Relaxed structures: CdHg6ZnS8

One point defect at a time was put into CdHg6ZnS8: S vacancy (next to 3 Hg and 1 Zn); Hg vacancy (site 1 of 3); Zn-on-Hg antisite (site 3 of 3). The perfect cell has 32 atoms. Its lattice was held, and the atoms relaxed.

CdHg6ZnS8 (P-42m), relaxed in r2SCAN:
{"group": "P-42m", "cell": {"a": 5.847, "c": 11.714}, "sites": [["Cd", "1a", 0, 0, 0], ["Hg", "1b", 0.5, 0.5, 0.5], ["Hg", "1d", 0.5, 0.5, 0], ["Hg", "4m", 0, 0.5, 0.257], ["S", "4n", 0.2338, 0.2338, 0.614], ["S", "4n", 0.2491, 0.2491, 0.1277], ["Zn", "1c", 0, 0, 0.5]]}

CdHg6ZnS8 (P-42m), relaxed in PBEsol:
{"group": "P-42m", "cell": {"a": 5.796, "c": 11.623}, "sites": [["Cd", "1a", 0, 0, 0], ["Hg", "1b", 0.5, 0.5, 0.5], ["Hg", "1d", 0.5, 0.5, 0], ["Hg", "4m", 0, 0.5, 0.2567], ["S", "4n", 0.2345, 0.2345, 0.6144], ["S", "4n", 0.2492, 0.2492, 0.1276], ["Zn", "1c", 0, 0, 0.5]]}

A neutral S vacancy (next to 3 Hg and 1 Zn) in CdHg6ZnS8 (P-42m), 32-atom cell, relaxed in r2SCAN:
31
Lattice="-5.8475 5.8475 0 -5.8475 -5.8475 0 5.8475 0 11.714" pbc="T T T"
Cd -5.857 -0.01 0.019
Cd -0.02 -0.02 0.044
Hg -3.103 2.745 0.227
S -4.402 -1.518 1.485
S -7.365 1.445 1.485
S -1.546 1.27 1.665
S -4.578 4.302 1.665
Hg -5.899 -2.955 2.993
Hg -8.802 -0.052 2.993
Hg -2.722 -0.468 3.256
Hg -6.316 3.125 3.256
S -4.507 1.34 4.36
S -4.406 -4.406 4.522
S -7.206 -1.358 4.539
Hg -2.521 -2.521 5.278
Hg -2.984 2.864 5.641
Zn -5.78 0.067 5.852
Zn 0.395 0.395 6.23
S -1.389 -4.321 7.016
S -4.321 -1.389 7.016
S 1.39 -1.397 7.214
S -1.397 1.39 7.214
Hg 3.031 0.093 8.605
Hg 0.093 3.031 8.605
Hg -0.115 -2.899 8.746
Hg -2.899 -0.115 8.746
S -4.446 1.402 10.181
S 1.434 1.434 10.179
S -1.442 4.406 10.152
S -1.557 -1.557 10.382
Hg -2.952 2.896 11.626

A neutral S vacancy (next to 3 Hg and 1 Zn) in CdHg6ZnS8 (P-42m), 32-atom cell, relaxed in PBEsol:
31
Lattice="-5.7965 5.7965 0 -5.7965 -5.7965 0 5.7965 0 11.6235" pbc="T T T"
Cd -5.802 -0.005 0.021
Cd -0.02 -0.02 0.046
Hg -3.05 2.746 0.215
S -4.365 -1.507 1.474
S -7.303 1.431 1.474
S -1.537 1.257 1.649
S -4.54 4.26 1.649
Hg -5.855 -2.935 2.963
Hg -8.732 -0.058 2.963
Hg -2.703 -0.47 3.23
Hg -6.267 3.093 3.23
S -4.462 1.334 4.318
S -4.358 -4.358 4.479
S -7.148 -1.352 4.494
Hg -2.514 -2.514 5.252
Hg -2.956 2.84 5.622
Zn -5.731 0.066 5.797
Zn 0.389 0.389 6.176
S -1.383 -4.28 6.961
S -4.28 -1.383 6.961
S 1.384 -1.393 7.167
S -1.393 1.384 7.167
Hg 2.993 0.095 8.544
Hg 0.095 2.993 8.544
Hg -0.108 -2.886 8.679
Hg -2.886 -0.108 8.679
S -4.403 1.394 10.109
S 1.429 1.429 10.106
S -1.426 4.371 10.068
S -1.537 -1.537 10.294
Hg -2.916 2.881 11.54

A neutral Hg vacancy (site 1 of 3) in CdHg6ZnS8 (P-42m), 32-atom cell, relaxed in r2SCAN:
{"group": "I-4m2", "cell": {"a": 8.27, "c": 23.428}, "sites": [["Cd", "4e", 0, 0, 0.2519], ["Hg", "2d", 0, 0.5, 0.75], ["Hg", "4f", 0, 0.5, 0.5005], ["Hg", "16j", 0.235, 0.2509, 0.3746], ["S", "8i", 0, 0.2336, 0.5581], ["S", "8i", 0, 0.2344, 0.0577], ["S", "8i", 0, 0.2491, 0.8148], ["S", "8i", 0, 0.2632, 0.3083], ["Zn", "2a", 0, 0, 0], ["Zn", "2b", 0, 0, 0.5]]}

A neutral Hg vacancy (site 1 of 3) in CdHg6ZnS8 (P-42m), 32-atom cell, relaxed in PBEsol:
{"group": "I-4m2", "cell": {"a": 8.197, "c": 23.247}, "sites": [["Cd", "4e", 0, 0, 0.2526], ["Hg", "2d", 0, 0.5, 0.75], ["Hg", "4f", 0, 0.5, 0.5005], ["Hg", "16j", 0.2356, 0.2507, 0.3744], ["S", "8i", 0, 0.2343, 0.5585], ["S", "8i", 0, 0.2352, 0.0581], ["S", "8i", 0, 0.2487, 0.8145], ["S", "8i", 0, 0.2651, 0.3079], ["Zn", "2a", 0, 0, 0], ["Zn", "2b", 0, 0, 0.5]]}

A neutral Zn-on-Hg antisite (site 3 of 3) in CdHg6ZnS8 (P-42m), 32-atom cell, relaxed in r2SCAN:
{"group": "I-4m2", "cell": {"a": 8.27, "c": 23.428}, "sites": [["Cd", "2a", 0, 0, 0], ["Cd", "2b", 0, 0, 0.5], ["Hg", "2c", 0, 0.5, 0.25], ["Hg", "4f", 0, 0.5, 0.0041], ["Hg", "16j", 0.244, 0.2546, 0.87], ["S", "8i", 0, 0.2341, 0.3074], ["S", "8i", 0, 0.2452, 0.0664], ["S", "8i", 0, 0.2499, 0.8017], ["S", "8i", 0, 0.2524, 0.5627], ["Zn", "2d", 0, 0.5, 0.75], ["Zn", "4e", 0, 0, 0.2508]]}

A neutral Zn-on-Hg antisite (site 3 of 3) in CdHg6ZnS8 (P-42m), 32-atom cell, relaxed in PBEsol:
{"group": "I-4m2", "cell": {"a": 8.197, "c": 23.247}, "sites": [["Cd", "2a", 0, 0, 0], ["Cd", "2b", 0, 0, 0.5], ["Hg", "2c", 0, 0.5, 0.25], ["Hg", "4f", 0, 0.5, 0.0037], ["Hg", "16j", 0.2444, 0.2542, 0.8702], ["S", "8i", 0, 0.2348, 0.3076], ["S", "8i", 0, 0.2456, 0.0663], ["S", "8i", 0, 0.2499, 0.8021], ["S", "8i", 0, 0.2523, 0.5628], ["Zn", "2d", 0, 0.5, 0.75], ["Zn", "4e", 0, 0, 0.2506]]}
